Relaxed structures: Sn3Ge3Si10

One point defect at a time was put into Sn3Ge3Si10: Sn vacancy (next to 3 Ge and 1 Sn); Sn vacancy (next to 1 Ge and 3 Si); Sn interstitial. The perfect cell has 32 atoms. Its lattice was held, and the atoms relaxed.

Sn3Ge3Si10 (Cm), relaxed in r2SCAN:
{"group": "Cm", "cell": {"a": 14.989, "b": 3.999, "c": 13.87, "beta": 117.8}, "sites": [["Ge", "2a", 0.0425, 0.5, 0.9317], ["Ge", "2a", 0.2077, 0, 0.7855], ["Ge", "2a", 0.4794, 0.5, 0.8173], ["Si", "2a", 0.0172, 0.5, 0.4244], ["Si", "2a", 0.0269, 0, 0.6741], ["Si", "2a", 0.0412, 0, 0.2009], ["Si", "2a", 0.2224, 0, 0.2729], ["Si", "2a", 0.223, 0.5, 0.0326], ["Si", "2a", 0.2736, 0, 0.9793], ["Si", "2a", 0.2801, 0.5, 0.2217], ["Si", "2a", 0.2899, 0, 0.4629], ["Si", "2a", 0.4626, 0.5, 0.317], ["Si", "2a", 0.4691, 0, 0.565], ["Sn", "2a", 0.2121, 0.5, 0.51], ["Sn", "2a", 0.2838, 0.5, 0.7334], ["Sn", "2a", 0.4695, 0, 0.0713]]}

Sn3Ge3Si10 (Cm), relaxed in PBEsol:
{"group": "Cm", "cell": {"a": 14.94, "b": 3.991, "c": 13.831, "beta": 117.81}, "sites": [["Ge", "2a", 0.043, 0.5, 0.932], ["Ge", "2a", 0.2072, 0, 0.7855], ["Ge", "2a", 0.4796, 0.5, 0.8173], ["Si", "2a", 0.0164, 0.5, 0.4239], ["Si", "2a", 0.0264, 0, 0.6734], ["Si", "2a", 0.0415, 0, 0.2016], ["Si", "2a", 0.2225, 0, 0.2727], ["Si", "2a", 0.2237, 0.5, 0.0331], ["Si", "2a", 0.2737, 0, 0.9796], ["Si", "2a", 0.28, 0.5, 0.222], ["Si", "2a", 0.29, 0, 0.4629], ["Si", "2a", 0.4622, 0.5, 0.317], ["Si", "2a", 0.4692, 0, 0.5651], ["Sn", "2a", 0.2114, 0.5, 0.5092], ["Sn", "2a", 0.2836, 0.5, 0.7331], ["Sn", "2a", 0.4698, 0, 0.0716]]}

Sn3Ge3Si10 (Cm), relaxed in r2SCAN+rVV10:
{"group": "Cm", "cell": {"a": 14.955, "b": 3.987, "c": 13.833, "beta": 117.78}, "sites": [["Ge", "2a", 0.0426, 0.5, 0.9316], ["Ge", "2a", 0.2076, 0, 0.7855], ["Ge", "2a", 0.4795, 0.5, 0.8173], ["Si", "2a", 0.0172, 0.5, 0.4244], ["Si", "2a", 0.0269, 0, 0.6741], ["Si", "2a", 0.0412, 0, 0.2009], ["Si", "2a", 0.2223, 0, 0.2728], ["Si", "2a", 0.223, 0.5, 0.0326], ["Si", "2a", 0.2736, 0, 0.9792], ["Si", "2a", 0.2801, 0.5, 0.2217], ["Si", "2a", 0.2899, 0, 0.4631], ["Si", "2a", 0.4625, 0.5, 0.317], ["Si", "2a", 0.4691, 0, 0.5652], ["Sn", "2a", 0.2119, 0.5, 0.5101], ["Sn", "2a", 0.284, 0.5, 0.7335], ["Sn", "2a", 0.4695, 0, 0.0711]]}

A neutral Sn vacancy (next to 3 Ge and 1 Sn) in Sn3Ge3Si10 (Cm), 32-atom cell, relaxed in r2SCAN:
31
Lattice="-7.4945 1.9994 0.0032 0 7.9976 0 -1.032 -1.9994 -12.2693" pbc="T T T"
Si -5.216 1.948 -11.947
Si -5.271 6.056 -11.936
Ge -2.027 -0.049 -11.344
Ge -2.049 4.057 -11.307
Ge -1.877 1.997 -9.999
Ge -1.751 6.01 -9.772
Ge -5.626 1.67 -9.545
Ge -5.621 6.337 -9.524
Sn -6.923 3.981 -9.032
Si -3.567 1.974 -8.275
Si -3.593 6.027 -8.233
Si -3.357 0.012 -6.901
Si -3.453 3.99 -6.931
Sn -7.407 7.978 -6.785
Sn -7.411 4.01 -6.284
Si -1.301 -0.067 -5.758
Si -1.37 4.057 -5.776
Si -5.119 7.993 -5.326
Si -5.062 4.001 -5.186
Si -4.931 1.969 -3.928
Si -4.931 6.027 -3.907
Si -1.531 -0.046 -3.395
Si -1.569 4.038 -3.398
Si -2.752 1.977 -2.802
Si -2.804 6.015 -2.688
Si -6.81 1.992 -2.448
Si -6.832 6.008 -2.443
Sn -6.527 3.994 -0.854
Sn -6.571 8.007 -0.833
Si -3.047 1.975 -0.42
Si -3.111 6.029 -0.288

A neutral Sn vacancy (next to 3 Ge and 1 Sn) in Sn3Ge3Si10 (Cm), 32-atom cell, relaxed in PBEsol:
31
Lattice="-7.4702 1.9953 0.0048 0 7.9814 0 -1.026 -1.9953 -12.2337" pbc="T T T"
Si -5.189 1.942 -11.884
Si -5.264 6.055 -11.873
Ge -2.026 -0.054 -11.301
Ge -2.04 4.067 -11.249
Ge -1.863 1.994 -9.955
Ge -1.676 6.013 -9.701
Ge -5.649 1.548 -9.489
Ge -5.65 6.448 -9.46
Sn -6.852 3.973 -9.033
Si -3.57 1.954 -8.244
Si -3.59 6.021 -8.222
Si -3.331 0.002 -6.874
Si -3.456 3.983 -6.928
Sn -7.352 7.945 -6.869
Sn -7.387 4.002 -6.276
Si -1.27 -0.1 -5.754
Si -1.369 4.067 -5.783
Si -5.11 7.971 -5.323
Si -5.045 3.996 -5.168
Si -4.914 1.957 -3.923
Si -4.913 6.02 -3.892
Si -1.519 -0.054 -3.395
Si -1.571 4.036 -3.404
Si -2.741 1.969 -2.808
Si -2.801 6.007 -2.662
Si -6.785 1.991 -2.445
Si -6.818 5.994 -2.447
Sn -6.499 3.99 -0.832
Sn -6.557 7.988 -0.817
Si -3.04 1.97 -0.427
Si -3.109 6.026 -0.26

A neutral Sn vacancy (next to 3 Ge and 1 Sn) in Sn3Ge3Si10 (Cm), 32-atom cell, relaxed in r2SCAN+rVV10:
31
Lattice="-7.4773 1.9936 0.0017 0 7.9744 0 -1.032 -1.9936 -12.2382" pbc="T T T"
Si -5.196 1.943 -11.914
Si -5.269 6.048 -11.893
Ge -2.012 -0.058 -11.303
Ge -2.036 4.056 -11.262
Ge -1.871 1.991 -9.972
Ge -1.712 5.994 -9.71
Ge -5.618 1.648 -9.52
Ge -5.637 6.353 -9.483
Sn -6.905 3.969 -9.01
Si -3.562 1.966 -8.256
Si -3.597 6.011 -8.223
Si -3.351 0.009 -6.887
Si -3.457 3.98 -6.921
Sn -7.396 7.941 -6.835
Sn -7.397 3.995 -6.268
Si -1.294 -0.083 -5.757
Si -1.374 4.048 -5.771
Si -5.121 7.967 -5.331
Si -5.054 3.99 -5.171
Si -4.924 1.958 -3.923
Si -4.925 6.014 -3.899
Si -1.523 -0.052 -3.395
Si -1.57 4.031 -3.393
Si -2.744 1.967 -2.802
Si -2.803 6.003 -2.673
Si -6.794 1.986 -2.444
Si -6.822 5.991 -2.437
Sn -6.505 3.982 -0.847
Sn -6.557 7.985 -0.827
Si -3.028 1.967 -0.418
Si -3.1 6.021 -0.27

A neutral Sn vacancy (next to 1 Ge and 3 Si) in Sn3Ge3Si10 (Cm), 32-atom cell, relaxed in r2SCAN:
31
Lattice="-7.4945 1.9994 0.0032 0 7.9976 0 -1.032 -1.9994 -12.2693" pbc="T T T"
Si -5.286 1.975 -12.014
Si -5.109 5.941 -11.96
Ge -1.996 4.06 -11.657
Ge -2.108 0.043 -11.391
Ge -1.944 2.122 -10.082
Ge -1.931 5.97 -10.086
Ge -5.524 2 -9.632
Ge -5.509 5.98 -9.628
Sn -7.054 3.994 -9.016
Sn -7.036 7.988 -9.035
Si -3.531 2.017 -8.261
Si -3.52 5.992 -8.253
Si -3.368 0.005 -6.921
Si -3.401 4.001 -6.887
Sn -7.385 3.993 -6.265
Sn -7.369 7.996 -6.284
Si -1.351 -0.01 -5.668
Si -1.354 4.002 -5.666
Si -5.057 3.987 -5.151
Si -5.015 8.003 -5.21
Si -4.946 6.023 -3.868
Si -4.914 1.966 -3.824
Si -1.528 -0.027 -3.328
Si -1.539 4.017 -3.327
Si -2.81 5.999 -2.777
Si -2.743 1.987 -2.726
Si -6.815 6.229 -2.357
Si -6.817 1.759 -2.333
Sn -6.605 4.006 -0.902
Si -3.153 5.958 -0.464
Si -3.128 1.986 -0.407

A neutral Sn vacancy (next to 1 Ge and 3 Si) in Sn3Ge3Si10 (Cm), 32-atom cell, relaxed in PBEsol:
31
Lattice="-7.4702 1.9953 0.0048 0 7.9814 0 -1.026 -1.9953 -12.2337" pbc="T T T"
Si -5.269 1.99 -11.998
Si -5.239 5.957 -12.007
Ge -1.923 4.051 -11.72
Ge -2.1 0.031 -11.365
Ge -1.928 2.136 -10.09
Ge -1.922 5.924 -10.084
Ge -5.489 2 -9.61
Ge -5.474 5.977 -9.638
Sn -7.03 3.997 -8.985
Sn -7.018 7.973 -9.004
Si -3.498 2.022 -8.239
Si -3.501 5.964 -8.236
Si -3.341 -0.001 -6.917
Si -3.401 3.991 -6.841
Sn -7.332 7.982 -6.254
Sn -7.36 3.984 -6.234
Si -1.346 -0.016 -5.63
Si -1.349 4 -5.63
Si -4.978 7.985 -5.196
Si -5.051 3.967 -5.09
Si -4.887 1.935 -3.777
Si -4.951 6.022 -3.838
Si -1.501 -0.051 -3.284
Si -1.525 4.023 -3.29
Si -2.819 5.987 -2.766
Si -2.705 1.978 -2.71
Si -6.778 1.599 -2.253
Si -6.792 6.351 -2.297
Sn -6.594 3.999 -0.946
Si -3.149 5.979 -0.453
Si -3.134 1.985 -0.403

A neutral Sn vacancy (next to 1 Ge and 3 Si) in Sn3Ge3Si10 (Cm), 32-atom cell, relaxed in r2SCAN+rVV10:
31
Lattice="-7.4773 1.9936 0.0017 0 7.9744 0 -1.032 -1.9936 -12.2382" pbc="T T T"
Si -5.277 1.973 -11.987
Si -5.155 5.93 -11.958
Ge -1.986 4.05 -11.648
Ge -2.107 0.041 -11.364
Ge -1.937 2.12 -10.065
Ge -1.926 5.946 -10.067
Ge -5.51 1.995 -9.61
Ge -5.494 5.964 -9.618
Sn -7.04 3.986 -8.994
Sn -7.023 7.963 -9.015
Si -3.521 2.014 -8.244
Si -3.513 5.972 -8.238
Si -3.355 0.003 -6.91
Si -3.397 3.988 -6.864
Sn -7.367 3.982 -6.251
Sn -7.347 7.973 -6.272
Si -1.347 -0.011 -5.649
Si -1.352 3.992 -5.648
Si -4.999 7.979 -5.202
Si -5.05 3.972 -5.128
Si -4.94 6.008 -3.855
Si -4.899 1.951 -3.805
Si -1.516 -0.033 -3.31
Si -1.531 4.01 -3.311
Si -2.809 5.982 -2.769
Si -2.728 1.98 -2.715
Si -6.796 1.71 -2.305
Si -6.796 6.249 -2.336
Sn -6.593 3.996 -0.907
Si -3.151 5.951 -0.462
Si -3.126 1.98 -0.404

A neutral Sn interstitial in Sn3Ge3Si10 (Cm), 32-atom cell, relaxed in r2SCAN:
33
Lattice="-7.4945 1.9994 0.0032 0 7.9976 0 -1.032 -1.9994 -12.2693" pbc="T T T"
Si -5.241 1.994 -11.85
Si -5.221 5.881 -11.906
Ge -2.009 3.891 -11.119
Ge -1.881 1.701 -9.89
Sn -1.895 6.268 -9.89
Ge -5.443 1.958 -9.485
Ge -5.531 5.915 -9.54
Sn -6.998 3.909 -8.901
Sn -6.89 7.959 -8.857
Si -3.484 1.926 -8.143
Si -3.637 5.952 -8.066
Si -3.396 -0.049 -6.788
Si -3.356 3.931 -6.824
Sn -7.392 3.944 -6.164
Sn -7.366 7.935 -6.144
Si -1.349 -0.068 -5.567
Si -1.344 3.95 -5.574
Si -5.016 3.949 -5.141
Si -5.009 7.94 -5.101
Si -4.896 1.948 -3.862
Si -4.821 5.943 -3.816
Si -1.558 -0.058 -3.221
Si -1.547 3.942 -3.239
Si -2.81 1.955 -2.729
Si -2.727 5.932 -2.602
Si -6.776 1.902 -2.395
Si -6.755 5.958 -2.44
Sn -6.474 3.958 -0.861
Sn -6.563 7.902 -0.75
Si -3.309 1.969 -0.438
Si -2.99 5.92 -0.256
Ge -1.329 0.526 -0.178
Ge -1.254 3.277 -0.008

A neutral Sn interstitial in Sn3Ge3Si10 (Cm), 32-atom cell, relaxed in PBEsol:
33
Lattice="-7.4702 1.9953 0.0048 0 7.9814 0 -1.026 -1.9953 -12.2337" pbc="T T T"
Si -5.227 5.848 -11.895
Si -5.197 1.972 -11.79
Ge -1.981 3.943 -10.972
Ge -1.889 1.457 -9.85
Sn -1.92 6.643 -9.839
Ge -5.516 5.886 -9.533
Ge -5.418 1.92 -9.427
Sn -6.99 3.883 -8.885
Sn -6.929 7.909 -8.863
Si -3.455 1.915 -8.103
Si -3.621 5.946 -8.055
Si -3.399 -0.053 -6.757
Si -3.326 3.929 -6.823
Sn -7.369 3.928 -6.142
Sn -7.335 7.906 -6.133
Si -1.348 -0.083 -5.556
Si -1.342 3.936 -5.544
Si -4.987 3.948 -5.141
Si -4.997 7.923 -5.064
Si -4.87 1.957 -3.856
Si -4.784 5.923 -3.797
Si -1.55 -0.056 -3.21
Si -1.538 3.918 -3.209
Si -2.798 1.942 -2.716
Si -2.696 5.915 -2.595
Si -6.745 1.93 -2.402
Si -6.725 5.913 -2.434
Sn -6.46 3.944 -0.783
Sn -6.577 7.891 -0.752
Si -3.274 1.934 -0.423
Si -2.952 5.899 -0.256
Ge -1.305 0.405 -0.25
Ge -1.266 3.429 -0.137

A neutral Sn interstitial in Sn3Ge3Si10 (Cm), 32-atom cell, relaxed in r2SCAN+rVV10:
33
Lattice="-7.4773 1.9936 0.0017 0 7.9744 0 -1.032 -1.9936 -12.2382" pbc="T T T"
Si -5.218 5.858 -11.879
Si -5.232 1.987 -11.814
Ge -2.003 3.888 -11.059
Ge -1.878 1.665 -9.872
Sn -1.897 6.312 -9.866
Ge -5.429 1.943 -9.455
Ge -5.522 5.895 -9.521
Sn -6.984 3.891 -8.886
Sn -6.887 7.93 -8.841
Si -3.473 1.916 -8.123
Si -3.633 5.936 -8.049
Si -3.39 -0.05 -6.77
Si -3.344 3.919 -6.814
Sn -7.375 3.931 -6.154
Sn -7.347 7.909 -6.132
Si -1.346 -0.071 -5.555
Si -1.343 3.936 -5.56
Si -5.004 3.94 -5.135
Si -4.999 7.916 -5.087
Si -4.885 1.945 -3.855
Si -4.806 5.925 -3.805
Si -1.553 -0.059 -3.211
Si -1.542 3.928 -3.227
Si -2.806 1.947 -2.723
Si -2.717 5.914 -2.592
Si -6.759 1.899 -2.389
Si -6.738 5.941 -2.435
Sn -6.46 3.949 -0.848
Sn -6.557 7.88 -0.74
Si -3.309 1.957 -0.435
Ge -1.323 0.516 -0.193
Si -2.973 5.9 -0.249
Ge -1.26 3.289 -0.036
